Crystal record: SnTiMoS6 (P3m1)

This crystal was modelled from SnZrMoS6 (P3m1; itself made from SnS2 by substitution) by replacing Zr by Ti.

How was it computed?
The geometry is from r2SCAN+rVV10 (our DFT code, 500 eV cutoff) under symmetry constraints. Single-point runs followed with the hybrid HSE06 (our DFT code) and the hybrid HSEsol+SOC (our DFT code). Values from rVV10 (our DFT code) follow a separate relaxation.

Computing times, on virtual CPUs of a shared Intel Xeon server
Method | k-points | One run
r2SCAN+rVV10 (our DFT code) | 10×10×2 | 85 s on 1 CPU
r2SCAN+rVV10 (VASP) | 10×10×2 | not given
rVV10 (our DFT code) | 10×10×2 | 88 s on 1 CPU
OFR2 (VASP) | 10×10×2 | not given
r2SCAN+rVV10 (VASP, second run) | 10×10×2 | not given
HSE06 (our DFT code) | 10×10×2 | 2.2 min on 4 CPUs
HSEsol+SOC (our DFT code) | 10×10×2 | 9 min on 16 CPUs
One run is the wall time to compute the 9-atom cell from scratch, at fixed geometry with those k-points, plus any analysis of its bands, orbitals and charges, which differs between methods.

A machine-learned potential finds that this structure, once disturbed, distorts and gains at least 44 meV per atom. The formation energy's elemental references include the S8 molecule. HSE06 tends to make a metal's bands too wide and its moments too large, so a GGA is often nearer to measurement. HSEsol+SOC tends to make a metal's bands too wide and its moments too large, so a GGA is often nearer to measurement. HSEsol is HSE06's screened hybrid on PBEsol in place of PBE. The density of states is a broadened average over interpolated bands, and can be 20% or more from the value at the Fermi level itself.

Where are the atoms?
The crystal is trigonal (P3m1). Its primitive cell in extended XYZ format, in Å:
9
Lattice="3.4503 0 0 -1.7251 2.988 0 0 0 17.4992" pbc="T T T"
S 0 1.992 1.556
S 1.725 0.996 4.476
S 0 1.992 7.349
S 1.725 0.996 10.177
S 0 1.992 12.959
S 1.725 0.996 15.98
Ti 0 0 11.57
Mo 0 0 5.914
Sn 0 0 0.017

What does the calculation predict?
Formation energy (eV/atom): r2SCAN+rVV10 gives −0.928, rVV10 gives −0.821
Volume per atom (Å³): r2SCAN+rVV10 gives 20.05, rVV10 gives 20.51
Density of states at E_F (states/eV per atom): r2SCAN+rVV10 gives 0.22, HSE06 gives 0.14, rVV10 gives 0.26, HSEsol+SOC gives 0.14

It has no band gap in r2SCAN+rVV10, and the states at the Fermi level are mainly Mo d and Ti d. It has none in HSE06 or HSEsol+SOC either.